Relaxed structures: ZnAl2SnN4

In ZnAl2SnN4, every Al atom was replaced by Sc or In. Each began in the structure of ZnAl2SnN4, and the atoms and the lattice relaxed within its symmetry.

ZnAl2SnN4 (I-4), relaxed in LDA (VASP):
{"group": "I-4", "cell": {"a": 4.543, "c": 8.994}, "sites": [["Al", "2a", 0, 0, 0], ["Al", "2c", 0, 0.5, 0.25], ["N", "8g", 0.2187, 0.2531, 0.1231], ["Sn", "2d", 0, 0.5, 0.75], ["Zn", "2b", 0, 0, 0.5]]}

ZnAl2SnN4 (I-4), relaxed in mBEEF (VASP):
{"group": "I-4", "cell": {"a": 4.576, "c": 9.04}, "sites": [["Al", "2a", 0, 0, 0], ["Al", "2c", 0, 0.5, 0.25], ["N", "8g", 0.2158, 0.2503, 0.1243], ["Sn", "2d", 0, 0.5, 0.75], ["Zn", "2b", 0, 0, 0.5]]}

ZnSc2SnN4 (I-4), relaxed in PBEsol (our DFT code):
{"group": "I-4", "cell": {"a": 4.79, "c": 9.621}, "sites": [["N", "8g", 0.2476, 0.2493, 0.6245], ["Sc", "2a", 0, 0, 0], ["Sc", "2c", 0, 0.5, 0.25], ["Sn", "2d", 0, 0.5, 0.75], ["Zn", "2b", 0, 0, 0.5]]}

ZnSc2SnN4 (I-4), relaxed in LDA (VASP):
{"group": "I-4", "cell": {"a": 4.762, "c": 9.547}, "sites": [["N", "8g", 0.2475, 0.2476, 0.6238], ["Sc", "2a", 0, 0, 0], ["Sc", "2c", 0, 0.5, 0.25], ["Sn", "2d", 0, 0.5, 0.75], ["Zn", "2b", 0, 0, 0.5]]}

ZnSc2SnN4 (I-4), relaxed in mBEEF (VASP):
{"group": "I-4", "cell": {"a": 4.831, "c": 9.724}, "sites": [["N", "8g", 0.2465, 0.2513, 0.6253], ["Sc", "2a", 0, 0, 0], ["Sc", "2c", 0, 0.5, 0.25], ["Sn", "2d", 0, 0.5, 0.75], ["Zn", "2b", 0, 0, 0.5]]}

ZnIn2SnN4 (I-4), relaxed in LDA (VASP):
{"group": "I-4", "cell": {"a": 4.842, "c": 9.632}, "sites": [["In", "2a", 0, 0, 0], ["In", "2c", 0, 0.5, 0.25], ["N", "8g", 0.2337, 0.2461, 0.6228], ["Sn", "2d", 0, 0.5, 0.75], ["Zn", "2b", 0, 0, 0.5]]}

ZnIn2SnN4 (I-4), relaxed in mBEEF (VASP):
{"group": "I-4", "cell": {"a": 4.909, "c": 9.754}, "sites": [["In", "2a", 0, 0, 0], ["In", "2c", 0, 0.5, 0.25], ["N", "8g", 0.2347, 0.2496, 0.6243], ["Sn", "2d", 0, 0.5, 0.75], ["Zn", "2b", 0, 0, 0.5]]}

ZnSc2SnN4 (I-4), held on the lattice of ZnAl2SnN4, relaxed in r2SCAN (our DFT code):
{"group": "I-4", "cell": {"a": 4.572, "c": 9.04}, "sites": [["N", "8g", 0.2441, 0.2452, 0.6226], ["Sc", "2a", 0, 0, 0], ["Sc", "2c", 0, 0.5, 0.25], ["Sn", "2d", 0, 0.5, 0.75], ["Zn", "2b", 0, 0, 0.5]]}

ZnSc2SnN4 (I-4), held on the lattice of ZnAl2SnN4, relaxed in PBEsol (our DFT code):
{"group": "I-4", "cell": {"a": 4.568, "c": 9.053}, "sites": [["N", "8g", 0.2444, 0.755, 0.3777], ["Sc", "2a", 0, 0, 0], ["Sc", "2c", 0, 0.5, 0.25], ["Sn", "2d", 0, 0.5, 0.75], ["Zn", "2b", 0, 0, 0.5]]}

ZnSc2SnN4 (I-4), held on the lattice of ZnAl2SnN4, relaxed in LDA (VASP):
{"group": "I-4", "cell": {"a": 4.543, "c": 8.994}, "sites": [["N", "8g", 0.243, 0.7547, 0.3783], ["Sc", "2a", 0, 0, 0], ["Sc", "2c", 0, 0.5, 0.25], ["Sn", "2d", 0, 0.5, 0.75], ["Zn", "2b", 0, 0, 0.5]]}

ZnSc2SnN4 (I-4), held on the lattice of ZnAl2SnN4, relaxed in mBEEF (VASP):
{"group": "I-4", "cell": {"a": 4.576, "c": 9.04}, "sites": [["N", "8g", 0.2433, 0.2448, 0.6224], ["Sc", "2a", 0, 0, 0], ["Sc", "2c", 0, 0.5, 0.25], ["Sn", "2d", 0, 0.5, 0.75], ["Zn", "2b", 0, 0, 0.5]]}
